Orthorhombic ErZrCo2 from first principles

ErZrCo2 was built from YZrCo2 (P4/mmm) by replacing Y by Er, then relaxing it anew from a structure of space group Amm2.

PBEsol: plane-wave DFT (our DFT code), gave the structure
HSE06: hybrid DFT (our DFT code), at the PBEsol geometry
MACE-MPA-0: machine-learned potential, relaxed for itself

Computing times, on virtual CPUs of a shared AMD EPYC server
Method | k-points | One run
PBEsol (our DFT code) | 10×10×10 | 96 s on 6 CPUs
HSE06 (our DFT code) | 8×8×8 | 17 min on 8 CPUs
MACE-MPA-0 | n/a | under 1 s on 1 CPU
PBEsol+DMFT (w2dynamics) | 12×12×12 | not given
One run is the wall time to compute the 4-atom cell from scratch, at fixed geometry with those k-points, plus any analysis of its bands, orbitals and charges, which differs between methods. DMFT's k-points and times are for primitive cells, which can have fewer atoms, and one run covers its bands and all the iterations of its loop.

PBEsol: Without U the 4f levels lie too near the Fermi level. HSE06: An open 4f shell can settle in one of several states, which need not be the lowest. HSE06 tends to make a metal's bands too wide and its moments too large, so a GGA is often nearer to measurement. Bulk ErZrCo2 (Amm2) was computed with parallel spins. At its relaxed geometry under PBEsol, the lower of two antiparallel starts ends within 15 meV per magnetic atom, so the true order is left open.

Method | Formation energy (eV/atom) | Spin moment per atom (μB) | Volume per atom (Å³) | Bulk modulus (GPa)
PBEsol | −0.175 | 0.71 | 16.86 | n/a
HSE06 | n/a | 1.09 | n/a | n/a
MACE-MPA-0 | −0.242 | n/a | 17.86 | 99

It has no band gap in PBEsol, and the states at the Fermi level are mainly Er f and Co d. It has none in HSE06 either. All-electron LDA in the program FLEUR has no result, as it didn't converge within the allowed steps. OFR2 in the program VASP has no result, as it failed a test of convergence. Dynamical mean-field theory (PBEsol+DMFT in w2dynamics; U = 7.3 eV and J = 0.88 eV on Co d; no 4f states) describes the paramagnet at 600 K. Such results depend on U and J. The paramagnet is a Fermi liquid. It has a mass enhancement of 1.2 and no large unscreened d moment.

At 0 K, MACE-MPA-0 finds no imaginary vibration in a supercell of 64 atoms. In PBEsol another structure, of space group P4/mmm, lies 69 meV/atom lower.

The crystal is orthorhombic (Amm2). Its primitive cell in JSON:
{"lattice_angstrom": [[3.6485, 0.0, 0.0], [0.0, 1.819, 5.0803], [0.0, -1.819, 5.0803]], "species": ["Co", "Co", "Er", "Zr"], "fractional": [[0.0, 0.2737, 0.2737], [0.5, 0.4184, 0.4184], [0.0, 0.9967, 0.9967], [0.5, 0.7093, 0.7093]]}